Crystal record: Hf2SnS4TeSe (Cm)

This crystal was built from Hf2SnS4Se2 (Cm; itself made from HfS2 by substitution) by replacing 50% of the Se by Te in an ordered pattern.

Structure relaxed by r2SCAN+D3(BJ) in our DFT code. Relaxed separately: rVV10 (our DFT code).

Computing times, on virtual CPUs of a shared AMD EPYC server
Method | k-points | One run
r2SCAN+D3(BJ) (our DFT code) | 8×8×4 | 3.7 min on 1 CPU
rVV10 (our DFT code) | 8×8×4 | 1.7 min on 1 CPU
r2SCAN-L (VASP) | 8×8×4 | not given
r2SCAN (our DFT code) | 8×8×4 | 3.8 min on 2 CPUs
HISS (our DFT code) | 5×5×2 | 2.4 min on 2 CPUs
HSE06+D3(BJ) (VASP) | 5×5×2 | not given
One run is the wall time to compute the 9-atom cell from scratch, at fixed geometry with those k-points, plus any analysis of its bands, orbitals and charges, which differs between methods.

The formation energy's elemental references include the S8 molecule. The density of states is a broadened average over interpolated bands, and can be 20% or more from the value at the Fermi level itself.

{"space_group": "Cm (No. 8)", "abc_angstrom": [14.186, 3.661, 9.267], "angles": [90, 107.12, 90], "sites": [["S", "2a", 0.8169, 0, 0.8458], ["S", "2a", 0.1851, 0, 0.1421], ["S", "2a", 0.4715, 0, 0.1732], ["S", "2a", 0.8549, 0, 0.4851], ["Te", "2a", 0.1283, 0, 0.5406], ["Se", "2a", 0.5355, 0, 0.8161], ["Sn", "2a", 0.6666, 0, 0.3227], ["Hf", "2a", 0.9938, 0, 0.0037], ["Hf", "2a", 0.3474, 0, 0.6707]]}

Formation energy (eV/atom): r2SCAN+D3(BJ) gives −1.245, rVV10 gives −1.081
Volume per atom (Å³): r2SCAN+D3(BJ) gives 25.56, rVV10 gives 26.02
Density of states within 0.4 eV of E_F (states/eV per atom): r2SCAN+D3(BJ) gives 0.17, rVV10 gives 0.22

It has no band gap in r2SCAN+D3(BJ).

At 0 K, r2SCAN+D3(BJ) finds no imaginary vibration at the zone centre. Its r2SCAN+D3(BJ) energy of mixing from Hf2SnS4Se2 and Hf2SnS4Te2 in the Cm structure is −5 meV/atom.